Relaxed structures: Sn2S3Se

Sheets with different numbers of (100) layers were taken from layered Sn2S3Se, stacked as in the bulk. Indices refer to the conventional cell of the ordered crystal (C2/m). On the hexagonal axes of the simpler crystal in which S and Se aren't told apart, (100) is of the type {0001}. Each sheet stands free in vacuum, and its atoms and in-plane lattice relaxed.

Sn2S3Se (C2/m), relaxed in r2SCAN+D3(BJ):
{"group": "C2/m", "cell": {"a": 13.768, "b": 3.703, "c": 12.807, "beta": 118.2}, "sites": [["S", "4i", 0.1183, 0.5, 0.7294], ["S", "4i", 0.12, 0, 0.9779], ["S", "4i", 0.1205, 0.5, 0.2246], ["Se", "4i", 0.1323, 0, 0.484], ["Sn", "2b", 0, 0.5, 0], ["Sn", "2d", 0, 0.5, 0.5], ["Sn", "4i", 0, 0, 0.2469]]}

Sn2S3Se (C2/m), relaxed in PBE+D3(BJ):
{"group": "C2/m", "cell": {"a": 13.482, "b": 3.715, "c": 12.845, "beta": 118.93}, "sites": [["S", "4i", 0.1227, 0.5, 0.7318], ["S", "4i", 0.1246, 0, 0.98], ["S", "4i", 0.1257, 0.5, 0.2269], ["Se", "4i", 0.138, 0, 0.4871], ["Sn", "2b", 0, 0.5, 0], ["Sn", "2d", 0, 0.5, 0.5], ["Sn", "4i", 0.0005, 0, 0.2472]]}

A sheet of Sn2S3Se (C2/m), 1 layer, relaxed in r2SCAN+D3(BJ):
12
Lattice="3.7011 0 0 0 12.7938 0 0 0 16.2566" pbc="T T F"
Se 0 7.449 6.498
S 1.851 10.71 6.64
S 0 1.076 6.687
S 1.851 4.225 6.72
Sn 1.851 0 8.128
Sn 1.851 6.397 8.128
Sn 0 9.63 8.087
Sn 0 3.164 8.17
S 1.851 8.569 9.537
S 1.851 2.084 9.617
S 0 11.718 9.57
Se 0 5.344 9.759

A sheet of Sn2S3Se (C2/m), 1 layer, relaxed in PBE+D3(BJ):
12
Lattice="3.7084 0 0 0 12.8157 0 0 0 16.2566" pbc="T T F"
Se 0 7.461 6.474
S 1.854 10.728 6.62
S 0 1.078 6.668
S 1.854 4.233 6.7
Sn 1.854 0 8.128
Sn 1.854 6.408 8.128
Sn 0 9.645 8.086
Sn 0 3.171 8.171
S 1.854 2.088 9.636
S 1.854 8.582 9.557
S 0 11.737 9.589
Se 0 5.354 9.782

A sheet of Sn2S3Se (C2/m), 2 layers, relaxed in r2SCAN+D3(BJ):
24
Lattice="3.7025 0 0 0 12.7991 0 0 0 22.1565" pbc="T T F"
Se 0 7.469 6.394
S 0 1.056 6.614
S 1.851 4.211 6.612
S 1.851 10.711 6.579
Sn 1.851 6.397 8.003
Sn 0 9.63 8.025
Sn 0 3.156 8.069
Sn 1.851 12.791 8.068
S 1.851 2.086 9.53
S 1.851 8.55 9.455
S 0 11.716 9.512
Se 0 5.35 9.632
Se 1.851 4.2 12.525
S 0 7.464 12.626
S 1.851 10.633 12.645
S 0 1 12.701
Sn 1.851 6.394 14.088
Sn 0 9.559 14.088
Sn 1.851 12.72 14.131
Sn 0 3.153 14.154
S 0 5.339 15.545
S 1.851 8.494 15.543
S 0 11.639 15.577
Se 1.851 2.081 15.763

A sheet of Sn2S3Se (C2/m), 2 layers, relaxed in PBE+D3(BJ):
24
Lattice="3.7126 0 0 0 12.8289 0 0 0 22.1565" pbc="T T F"
Se 0 7.486 6.454
S 1.856 10.732 6.645
S 0 1.059 6.682
S 1.856 4.218 6.682
Sn 1.856 6.412 8.085
Sn 0 9.65 8.111
Sn 0 3.162 8.159
Sn 1.856 12.817 8.152
S 1.856 2.086 9.636
S 1.856 8.567 9.558
S 0 11.742 9.614
Se 0 5.364 9.739
Se 1.856 4.208 12.417
S 0 7.487 12.52
S 1.856 10.66 12.543
S 0 1.005 12.599
Sn 1.856 6.41 13.997
Sn 0 9.584 14.004
Sn 1.856 12.752 14.045
Sn 0 3.161 14.072
S 0 5.355 15.475
S 1.856 8.513 15.474
S 0 11.669 15.512
Se 1.856 2.086 15.702
